Relaxed structures: MoAsI

Sheets with different numbers of (0001) layers were taken from layered MoAsI, stacked as in the bulk. Indices refer to the conventional cell of the ordered crystal (R3m). Each sheet stands free in vacuum, and its atoms and in-plane lattice relaxed.

A sheet of MoAsI (R3m), 1 layer, relaxed in PBE+D3(BJ) (VASP):
3
Lattice="3.398 0 0 -1.699 2.9427 0 0 0 16.5704" pbc="T T F"
I 1.699 0.981 6.499
Mo 0 1.962 8.403
As 1.699 0.981 10.117

A sheet of MoAsI (R3m), 2 layers, relaxed in PBE+D3(BJ) (VASP):
6
Lattice="3.4086 0 0 -1.7043 2.952 0 0 0 22.9291" pbc="T T F"
I 1.704 0.984 6.459
Mo 0 1.968 8.418
As 1.704 0.984 10.055
I 0 0 12.896
Mo 1.704 0.984 14.816
As 0 0 16.471

A sheet of MoAsI (R3m), 3 layers, relaxed in PBE+D3(BJ) (VASP):
9
Lattice="3.4065 0 0 -1.7033 2.9501 0 0 0 29.2878" pbc="T T F"
I 1.703 0.983 6.455
Mo 0 1.967 8.423
As 1.703 0.983 10.056
I 0 0 12.866
Mo 1.703 0.983 14.799
As 0 0 16.431
I 0 1.967 19.253
Mo 0 0 21.177
As 0 1.967 22.828

A sheet of MoAsI (R3m), 5 layers, relaxed in PBE+D3(BJ) (VASP):
15
Lattice="3.4052 0 0 -1.7026 2.949 0 0 0 42.0052" pbc="T T F"
I 1.703 0.983 6.465
Mo 0 1.966 8.437
As 1.703 0.983 10.067
I 0 0 12.866
Mo 1.703 0.983 14.806
As 0 0 16.432
I 0 1.966 19.217
Mo 0 0 21.152
As 0 1.966 22.782
I 1.703 0.983 25.579
Mo 0 1.966 27.509
As 1.703 0.983 29.143
I 0 0 31.968
Mo 1.703 0.983 33.891
As 0 0 35.545
